Crystal record: HfZr3 (Imm2)

HfZr3 was derived from Hf (P63/mmc) by replacing 75% of the Hf by Zr in an ordered pattern.

The geometry is from PBE (VASP, 450 eV cutoff) under symmetry constraints. Values from the machine-learned potential PET-OMAD-S follow a separate relaxation.

Computing times, on virtual CPUs of a shared server
Method | k-points | One run
PBE (VASP) | 11×11×11 | 3.5 min on 1 CPU
PET-OMAD-S | n/a | under 1 s on 1 CPU
One run is the wall time to compute the 4-atom cell from scratch, at fixed geometry with those k-points, plus any analysis of its bands, orbitals and charges, which differs between methods.

The plasma energy is the unscreened one, from the bands' slopes on the Fermi surface, which was sampled on a fine grid of its own, and not on the k-mesh. It is not the plasmon's energy, which is shifted by transitions between bands. Among metals that have been measured, Drude fits to optical data mostly come within 10% of such values for simple and noble metals. They are up to about 40% lower for transition metals and their compounds, and lower still for strongly correlated ones. The mean over directions is a root mean square. Spin-orbit coupling can matter with Hf: in tests on metals with 5d elements, it lowered the plasma energy by 5% typically and 17% at most. The product ρλ of resistivity and mean free path follows from the Fermi surface alone, which was sampled on a fine grid of its own, and not on the k-mesh. It assumes one mean free path λ for all electrons, and gives neither ρ nor λ by itself. The smaller it is, the less resistivity a thin film's or wire's surfaces add. As a guide to real films it is rough: among metals that have been measured, fits to resistivity against thickness match it for some, and are larger for most, at times tenfold. The mean over directions is a harmonic one. Spin-orbit coupling can matter with Hf: in tests on W and Pt, it raised ρλ by 10 to 25%.

{"space_group": "Imm2 (No. 44)", "abc_angstrom": [3.227, 10.279, 5.587], "angles": [90, 90, 90], "sites": [["Zr", "4d", 0, 0.2489, 0.6666], ["Zr", "2a", 0, 0, 0.3326], ["Hf", "2b", 0, 0.5, 0.3343]]}

Property | Method and value
Volume per atom (Å³) | PBE gives 23.16, PET-OMAD-S gives 22.26
Drude plasma energy (mean over directions), in eV | PBE gives 3.85
Resistivity times mean free path, ρλ (mean over directions), in 10⁻¹⁶ Ω m² | PBE gives 14.6
Bulk modulus (GPa) | PET-OMAD-S gives 91

It has no band gap in PBE, and the states at the Fermi level are mainly Zr d.

At 0 K, PET-OMAD-S finds no imaginary vibration in a supercell of 64 atoms.